Relaxed structures: In4Ga3As7

In In4Ga3As7, one In atom in 12 (site 3 of 4) was replaced by Al, Hg or Pb. All runs used one cell of 42 atoms, in which the atoms and the lattice relaxed.

In4Ga3As7 (Cm), relaxed in r2SCAN:
{"group": "Cm", "cell": {"a": 18.214, "b": 4.181, "c": 10.257, "beta": 111.86}, "sites": [["As", "2a", 0.0122, 0, 0.0069], ["As", "2a", 0.0742, 0.5, 0.6997], ["As", "2a", 0.1304, 0, 0.4158], ["As", "2a", 0.2156, 0.5, 0.1594], ["As", "2a", 0.2904, 0, 0.8612], ["As", "2a", 0.3539, 0.5, 0.56], ["As", "2a", 0.4248, 0, 0.2952], ["Ga", "2a", 0.0656, 0.5, 0.4548], ["Ga", "2a", 0.1466, 0, 0.1869], ["Ga", "2a", 0.356, 0.5, 0.323], ["In", "2a", 0.0003, 0, 0.7425], ["In", "2a", 0.2157, 0.5, 0.9009], ["In", "2a", 0.2781, 0, 0.5979], ["In", "2a", 0.436, 0, 0.0458]]}

In4Ga3As7 (Cm), relaxed in PBEsol:
{"group": "Cm", "cell": {"a": 18.21, "b": 4.165, "c": 10.244, "beta": 111.91}, "sites": [["As", "2a", 0.0122, 0, 0.0069], ["As", "2a", 0.0744, 0.5, 0.6999], ["As", "2a", 0.1306, 0, 0.4158], ["As", "2a", 0.2157, 0.5, 0.1593], ["As", "2a", 0.2905, 0, 0.8611], ["As", "2a", 0.354, 0.5, 0.5599], ["As", "2a", 0.4249, 0, 0.2951], ["Ga", "2a", 0.0657, 0.5, 0.4547], ["Ga", "2a", 0.1468, 0, 0.187], ["Ga", "2a", 0.3561, 0.5, 0.3225], ["In", "2a", 0.2155, 0.5, 0.9012], ["In", "2a", 0.2779, 0, 0.5979], ["In", "2a", 0.4359, 0, 0.0459], ["In", "2a", 0.5, 0.5, 0.7428]]}

In4Ga3As7 (Cm), relaxed in r2SCANh:
{"group": "Cm", "cell": {"a": 18.178, "b": 4.167, "c": 10.242, "beta": 111.88}, "sites": [["As", "2a", 0.0121, 0, 0.007], ["As", "2a", 0.0742, 0.5, 0.6998], ["As", "2a", 0.1306, 0, 0.4159], ["As", "2a", 0.2157, 0.5, 0.1591], ["As", "2a", 0.2904, 0, 0.861], ["As", "2a", 0.354, 0.5, 0.5599], ["As", "2a", 0.425, 0, 0.2951], ["Ga", "2a", 0.0657, 0.5, 0.455], ["Ga", "2a", 0.1466, 0, 0.1869], ["Ga", "2a", 0.3561, 0.5, 0.323], ["In", "2a", 0.0002, 0, 0.7427], ["In", "2a", 0.2156, 0.5, 0.9008], ["In", "2a", 0.2782, 0, 0.5981], ["In", "2a", 0.4358, 0, 0.0457]]}

In4Ga3As7 (Cm), relaxed in HSE06:
{"group": "Cm", "cell": {"a": 18.248, "b": 4.184, "c": 10.278, "beta": 111.9}, "sites": [["As", "2a", 0.0116, 0, 0.0068], ["As", "2a", 0.074, 0.5, 0.7004], ["As", "2a", 0.1311, 0, 0.4164], ["As", "2a", 0.2156, 0.5, 0.1585], ["As", "2a", 0.2902, 0, 0.8608], ["As", "2a", 0.3541, 0.5, 0.5603], ["As", "2a", 0.4251, 0, 0.2948], ["Ga", "2a", 0.0659, 0.5, 0.4554], ["Ga", "2a", 0.1464, 0, 0.1866], ["Ga", "2a", 0.3561, 0.5, 0.3229], ["In", "2a", 0.0002, 0, 0.743], ["In", "2a", 0.2156, 0.5, 0.9004], ["In", "2a", 0.2786, 0, 0.5983], ["In", "2a", 0.4356, 0, 0.0454]]}

Al substituting for In (site 3 of 4) in In4Ga3As7 (Cm), 1 in 12, relaxed in r2SCAN:
42
Lattice="3.8162 0 -9.4765 -9.0787 -6.2498 -0.0061 -9.0787 6.2498 -0.0061" pbc="T T T"
As -5.095 -2.071 -9.418
As -14.173 -0.013 -9.424
As -5.069 2.083 -9.439
In -6.633 0.02 -9.07
In -6.633 4.146 -9.07
In -6.606 -4.167 -9.017
As -10.994 2.083 -8.121
As -11.034 -2.084 -7.972
As -1.955 0.001 -7.966
Ga -3.302 -2.094 -7.742
Ga -12.38 0.011 -7.748
Ga -3.316 2.083 -7.719
As -7.756 0 -6.688
As -7.756 4.167 -6.688
As -7.751 -4.167 -6.634
Ga -9.121 2.083 -6.472
Ga -9.115 -2.079 -6.404
Ga -0.036 -0.004 -6.398
As -4.459 -2.09 -5.555
As -13.538 0.007 -5.561
As -4.475 2.083 -5.544
Ga -5.796 -0.006 -5.186
Ga -5.796 4.173 -5.186
Ga -5.781 -4.167 -5.128
As -10.06 2.083 -4.214
As -10.046 -2.078 -4.144
As -0.968 -0.005 -4.138
In -2.504 -2.094 -3.782
In -11.583 0.01 -3.788
In -2.491 2.083 -3.802
As -6.579 -0.004 -2.861
As -6.579 4.17 -2.861
As -6.479 -4.167 -2.755
In -8.092 2.083 -2.479
In -8.059 -2.105 -2.429
In -17.138 0.022 -2.435
As -3.366 -2.194 -1.297
As -12.445 0.11 -1.303
As -3.279 2.083 -1.301
Al -13.852 2.083 -0.967
In -13.862 -2.063 -0.948
In -4.783 -0.02 -0.942

Al substituting for In (site 3 of 4) in In4Ga3As7 (Cm), 1 in 12, relaxed in PBEsol:
42
Lattice="3.8168 0 -9.4652 -9.0763 -6.2276 -0.0046 -9.0763 6.2276 -0.0046" pbc="T T T"
As -5.09 -2.063 -9.406
As -14.166 -0.013 -9.411
As -5.064 2.076 -9.426
In -6.633 0.02 -9.056
In -6.633 4.132 -9.056
In -6.604 -4.152 -9.003
As -10.991 2.076 -8.104
As -11.027 -2.077 -7.962
As -1.951 0.001 -7.958
Ga -3.297 -2.087 -7.731
Ga -12.374 0.011 -7.735
Ga -3.311 2.076 -7.708
As -7.75 0 -6.679
As -7.75 4.152 -6.679
As -7.746 -4.152 -6.627
Ga -9.116 2.076 -6.466
Ga -9.109 -2.071 -6.4
Ga -0.033 -0.005 -6.395
As -13.531 0.006 -5.552
As -4.455 -2.082 -5.547
As -4.47 2.076 -5.536
Ga -5.792 -0.006 -5.178
Ga -5.792 4.158 -5.178
Ga -5.779 -4.152 -5.124
As -10.055 2.076 -4.207
As -10.042 -2.07 -4.139
As -0.965 -0.006 -4.135
In -2.508 -2.086 -3.776
In -11.584 0.01 -3.781
In -2.494 2.076 -3.796
As -6.575 -0.004 -2.853
As -6.575 4.155 -2.853
As -6.478 -4.152 -2.755
In -8.097 2.076 -2.472
In -8.064 -2.098 -2.424
In -17.14 0.023 -2.428
As -3.361 -2.183 -1.296
As -12.437 0.107 -1.3
As -3.274 2.076 -1.299
Al -13.857 2.076 -0.957
In -13.861 -2.057 -0.943
In -4.785 -0.019 -0.938

Al substituting for In (site 3 of 4) in In4Ga3As7 (Cm), 1 in 12, relaxed in r2SCANh:
42
Lattice="3.8118 0 -9.4624 -9.061 -6.2298 -0.0033 -9.061 6.2298 -0.0033" pbc="T T T"
As -5.083 -2.064 -9.401
As -14.144 -0.012 -9.404
As -5.057 2.077 -9.421
In -6.619 0.02 -9.053
In -6.619 4.134 -9.053
In -6.593 -4.153 -9.001
As -10.97 2.077 -8.103
As -11.007 -2.078 -7.958
As -1.946 0.001 -7.955
Ga -3.294 -2.087 -7.728
Ga -12.355 0.011 -7.731
Ga -3.307 2.077 -7.706
As -7.736 0 -6.677
As -7.736 4.153 -6.677
As -7.731 -4.153 -6.625
Ga -9.101 2.077 -6.459
Ga -9.094 -2.072 -6.392
Ga -0.033 -0.004 -6.388
As -4.446 -2.083 -5.542
As -13.507 0.007 -5.546
As -4.461 2.077 -5.533
Ga -5.783 -0.006 -5.173
Ga -5.783 4.159 -5.173
Ga -5.769 -4.153 -5.117
As -10.037 2.077 -4.204
As -10.024 -2.072 -4.135
As -0.963 -0.005 -4.132
In -2.498 -2.087 -3.775
In -11.559 0.01 -3.778
In -2.485 2.077 -3.794
As -6.567 -0.003 -2.853
As -6.567 4.156 -2.853
As -6.47 -4.153 -2.75
In -8.079 2.077 -2.47
In -8.047 -2.098 -2.421
In -17.108 0.021 -2.424
As -3.357 -2.185 -1.296
As -12.418 0.108 -1.299
As -3.272 2.077 -1.299
Al -13.828 2.077 -0.961
In -13.836 -2.057 -0.944
In -4.775 -0.02 -0.94

Al substituting for In (site 3 of 4) in In4Ga3As7 (Cm), 1 in 12, relaxed in HSE06:
42
Lattice="3.8269 0 -9.4957 -9.0951 -6.2543 -0.0026 -9.0951 6.2543 -0.0026" pbc="T T T"
As -5.083 2.085 -9.455
As -5.109 -2.072 -9.435
As -14.204 -0.013 -9.437
In -6.647 0.02 -9.087
In -6.647 4.149 -9.087
In -6.621 -4.17 -9.037
As -11.01 2.085 -8.134
As -11.047 -2.086 -7.991
As -1.952 0.001 -7.988
Ga -3.307 -2.095 -7.758
Ga -12.403 0.011 -7.76
Ga -3.321 2.085 -7.735
As -7.756 -4.17 -6.651
As -7.761 0 -6.702
As -7.761 4.17 -6.702
Ga -9.133 2.085 -6.482
Ga -9.127 -2.081 -6.414
Ga -0.032 -0.004 -6.412
As -4.457 -2.091 -5.557
As -13.552 0.007 -5.56
As -4.471 2.085 -5.547
Ga -5.801 -0.006 -5.187
Ga -5.801 4.175 -5.187
Ga -5.787 -4.17 -5.132
As -10.073 2.085 -4.214
As -10.06 -2.079 -4.146
As -0.965 -0.005 -4.143
In -2.502 -2.096 -3.786
In -11.597 0.011 -3.789
In -2.488 2.085 -3.804
As -6.596 -0.003 -2.857
As -6.596 4.173 -2.857
As -6.499 -4.17 -2.755
In -8.109 2.085 -2.474
In -8.077 -2.105 -2.426
In -17.173 0.021 -2.428
As -3.372 -2.193 -1.303
As -12.467 0.109 -1.305
As -3.288 2.085 -1.306
Al -13.881 2.085 -0.965
In -13.888 -2.064 -0.949
In -4.792 -0.021 -0.946

Hg substituting for In (site 3 of 4) in In4Ga3As7 (Cm), 1 in 12, relaxed in r2SCAN:
42
Lattice="3.8388 0 -9.5242 -9.1189 -6.247 -0.0007 -9.1189 6.247 -0.0007" pbc="T T T"
As -5.063 -2.086 -9.463
As -14.182 0.004 -9.463
As -5.09 2.082 -9.444
In -6.617 -4.165 -9.11
In -6.633 -0.016 -9.11
In -6.633 4.181 -9.11
As -11.076 -2.076 -8.016
As -1.957 -0.007 -8.016
As -11.081 2.082 -7.977
Ga -3.317 -2.098 -7.727
Ga -12.435 0.015 -7.728
Ga -3.315 2.082 -7.746
As -7.783 -4.165 -6.74
As -7.781 0.003 -6.723
As -7.781 4.161 -6.723
Ga -9.14 -2.081 -6.461
Ga -0.021 -0.002 -6.461
Ga -9.154 2.082 -6.442
As -4.504 -2.082 -5.556
As -13.622 0 -5.557
As -4.497 2.082 -5.567
Ga -5.851 -4.165 -5.19
Ga -5.833 -0.001 -5.191
Ga -5.833 4.166 -5.191
As -10.09 -2.078 -4.206
As -0.972 -0.004 -4.205
As -10.088 2.082 -4.179
In -2.512 -2.082 -3.811
In -11.631 0 -3.812
In -2.5 2.082 -3.836
As -6.585 -4.165 -2.863
As -6.615 -0.002 -2.857
As -6.615 4.167 -2.857
In -8.122 -6.221 -2.466
In -8.122 -2.108 -2.466
In -8.134 2.082 -2.432
As -3.289 -2.111 -1.325
As -12.408 0.029 -1.326
As -3.291 2.082 -1.334
In -13.911 -2.055 -0.953
In -4.792 -0.028 -0.953
Hg -13.984 2.082 -0.879

Hg substituting for In (site 3 of 4) in In4Ga3As7 (Cm), 1 in 12, relaxed in PBEsol:
42
Lattice="3.8282 0 -9.4866 -9.093 -6.2299 -0.0005 -9.093 6.2299 -0.0005" pbc="T T T"
As -5.047 -2.081 -9.426
As -14.14 0.004 -9.427
As -5.078 2.077 -9.406
In -6.595 -4.153 -9.073
In -6.613 -0.018 -9.075
In -6.613 4.171 -9.075
As -11.044 -2.069 -7.986
As -1.951 -0.007 -7.986
As -11.046 2.077 -7.957
Ga -3.302 -2.093 -7.695
Ga -12.395 0.016 -7.696
Ga -3.301 2.077 -7.716
As -7.761 -4.153 -6.714
As -7.759 0.004 -6.697
As -7.759 4.15 -6.697
Ga -9.111 -2.075 -6.439
Ga -0.018 -0.002 -6.439
Ga -9.126 2.077 -6.42
As -4.492 -2.077 -5.532
As -13.585 0.001 -5.533
As -4.486 2.077 -5.545
Ga -5.833 -4.153 -5.167
Ga -5.815 -0.002 -5.17
Ga -5.815 4.155 -5.17
As -10.065 -2.073 -4.188
As -0.972 -0.004 -4.188
As -10.063 2.077 -4.161
In -2.507 -2.076 -3.795
In -11.6 -0.001 -3.795
In -2.495 2.077 -3.822
As -6.56 -4.153 -2.839
As -6.598 -0.002 -2.841
As -6.598 4.156 -2.841
In -8.101 -6.203 -2.458
In -8.101 -2.104 -2.458
In -8.114 2.077 -2.421
As -3.286 -2.114 -1.316
As -12.379 0.038 -1.317
As -3.281 2.077 -1.326
In -13.87 -2.049 -0.949
In -4.777 -0.027 -0.949
Hg -13.94 2.077 -0.879

Hg substituting for In (site 3 of 4) in In4Ga3As7 (Cm), 1 in 12, relaxed in HSE06:
42
Lattice="3.8443 0 -9.5412 -9.1382 -6.253 -0.0033 -9.1382 6.253 -0.0033" pbc="T T T"
As -5.087 -2.09 -9.482
As -14.225 0.005 -9.485
As -5.111 2.084 -9.466
In -6.643 -4.169 -9.129
In -6.655 -0.015 -9.131
In -6.655 4.184 -9.131
As -11.1 -2.077 -8.041
As -1.962 -0.007 -8.037
As -11.099 2.084 -8.008
Ga -12.465 0.018 -7.752
Ga -3.328 2.084 -7.766
Ga -3.327 -2.102 -7.749
As -7.797 -4.169 -6.754
As -7.793 0.003 -6.738
As -7.793 4.166 -6.738
Ga -9.162 -2.082 -6.477
Ga -0.024 -0.002 -6.474
Ga -9.174 2.084 -6.46
As -4.505 -2.086 -5.562
As -13.643 0.001 -5.565
As -4.499 2.084 -5.573
Ga -5.863 -4.169 -5.196
Ga -5.843 -0.002 -5.198
Ga -5.843 4.171 -5.198
As -10.112 -2.081 -4.212
As -0.973 -0.004 -4.209
As -10.108 2.084 -4.186
In -2.513 -2.085 -3.818
In -11.652 0 -3.821
In -2.502 2.084 -3.841
As -6.609 -4.169 -2.862
As -6.634 -0.003 -2.858
As -6.634 4.172 -2.858
In -8.145 -6.228 -2.468
In -8.145 -2.109 -2.468
In -8.153 2.084 -2.437
As -3.296 -2.109 -1.329
As -12.434 0.025 -1.333
As -3.3 2.084 -1.339
In -13.945 -2.058 -0.962
In -4.806 -0.026 -0.959
Hg -14.007 2.084 -0.903

Pb substituting for In (site 3 of 4) in In4Ga3As7 (Cm), 1 in 12, relaxed in r2SCAN:
42
Lattice="3.8384 0.0007 -9.5667 -9.1465 -6.2953 -0.0118 -9.1451 6.2934 -0.0122" pbc="T T T"
As -5.102 -2.106 -9.51
As -14.247 0.007 -9.522
As -5.109 2.098 -9.497
In -6.658 -4.196 -9.161
In -6.629 -0.005 -9.117
In -6.629 4.201 -9.118
As -11.119 -2.101 -8.058
As -1.973 0.001 -8.046
As -11.155 2.097 -7.939
Ga -3.355 -2.079 -7.771
Ga -12.501 -0.021 -7.783
Ga -3.342 2.098 -7.778
As -7.817 -4.197 -6.784
As -7.814 -0.002 -6.75
As -7.813 4.197 -6.75
Ga -9.175 -2.102 -6.499
Ga -0.029 0.004 -6.487
Ga -9.157 2.097 -6.459
As -4.529 -2.092 -5.594
As -13.675 -0.008 -5.606
As -4.516 2.098 -5.593
Ga -5.859 -4.197 -5.274
Ga -5.855 0.006 -5.22
Ga -5.855 4.189 -5.22
As -10.132 -2.104 -4.241
As -0.985 0.005 -4.229
As -10.115 2.097 -4.203
In -2.505 -2.096 -3.887
In -11.65 -0.003 -3.899
In -2.518 2.098 -3.856
As -6.727 -4.197 -2.971
As -6.636 0.002 -2.879
As -6.636 4.193 -2.879
In -8.177 -2.07 -2.479
In -8.148 2.097 -2.453
In -8.176 6.265 -2.479
As -3.235 -2.02 -1.353
As -12.381 -0.081 -1.365
As -3.303 2.098 -1.345
In -13.979 -2.116 -0.963
In -4.833 0.016 -0.952
Pb -13.975 2.097 -0.972

Pb substituting for In (site 3 of 4) in In4Ga3As7 (Cm), 1 in 12, relaxed in PBEsol:
42
Lattice="3.8303 0.0004 -9.5235 -9.1209 -6.2845 -0.0094 -9.12 6.2831 -0.0096" pbc="T T T"
As -5.094 -2.101 -9.465
As -14.215 0.006 -9.474
As -5.093 2.094 -9.459
In -6.637 -4.189 -9.106
In -6.608 -0.001 -9.072
In -6.607 4.19 -9.072
As -11.087 -2.1 -8.016
As -1.966 0.004 -8.006
As -11.121 2.094 -7.92
Ga -12.459 -0.024 -7.752
Ga -3.339 -2.071 -7.742
Ga -3.328 2.094 -7.742
As -7.792 -4.19 -6.736
As -7.792 -0.003 -6.717
As -7.792 4.191 -6.717
Ga -9.145 -2.099 -6.465
Ga -0.024 0.004 -6.456
Ga -9.124 2.094 -6.441
As -4.514 -2.089 -5.57
As -13.634 -0.007 -5.58
As -4.502 2.094 -5.566
Ga -5.829 -4.19 -5.24
Ga -5.833 0.006 -5.199
Ga -5.833 4.182 -5.199
As -10.105 -2.101 -4.212
As -0.984 0.006 -4.202
As -10.092 2.094 -4.191
In -2.497 -2.093 -3.872
In -11.618 -0.002 -3.881
In -2.512 2.095 -3.835
As -6.707 -4.19 -2.938
As -6.618 0.003 -2.864
As -6.618 4.185 -2.864
In -8.153 -2.062 -2.46
In -8.152 6.25 -2.46
In -8.127 2.094 -2.449
As -12.353 -0.081 -1.353
As -3.233 -2.015 -1.344
As -3.294 2.094 -1.331
In -13.944 -2.116 -0.952
Pb -13.926 2.094 -0.968
In -4.824 0.02 -0.943

Pb substituting for In (site 3 of 4) in In4Ga3As7 (Cm), 1 in 12, relaxed in HSE06:
42
Lattice="3.8467 0.0011 -9.5965 -9.1515 -6.2892 -0.0056 -9.1494 6.2862 -0.0063" pbc="T T T"
As -5.097 -2.107 -9.538
As -14.246 0.01 -9.543
As -5.115 2.096 -9.512
In -6.659 -4.192 -9.201
In -6.633 -0.013 -9.146
In -6.632 4.205 -9.146
As -11.117 -2.097 -8.086
As -1.966 -0.002 -8.08
As -11.151 2.093 -7.935
Ga -3.354 -2.083 -7.783
Ga -12.505 -0.015 -7.788
Ga -3.34 2.095 -7.799
As -7.815 -4.193 -6.828
As -7.807 -0.002 -6.77
As -7.806 4.192 -6.77
Ga -9.176 -2.101 -6.517
Ga -0.025 0.005 -6.512
Ga -9.162 2.095 -6.453
As -4.524 -2.089 -5.596
As -13.675 -0.011 -5.602
As -4.508 2.095 -5.602
Ga -5.87 -4.193 -5.293
Ga -5.858 0.006 -5.22
Ga -5.858 4.184 -5.22
As -10.13 -2.103 -4.251
As -0.978 0.006 -4.245
As -10.114 2.095 -4.189
In -2.499 -2.091 -3.891
In -11.65 -0.005 -3.896
In -2.512 2.096 -3.866
As -6.723 -4.194 -2.985
As -6.646 0.002 -2.873
As -6.646 4.187 -2.873
In -8.18 -2.079 -2.482
In -8.179 6.268 -2.482
In -8.156 2.095 -2.432
As -3.233 -2.02 -1.362
As -12.384 -0.079 -1.367
As -3.305 2.095 -1.359
In -13.98 -2.109 -0.964
In -4.829 0.01 -0.958
Pb -13.991 2.095 -0.958
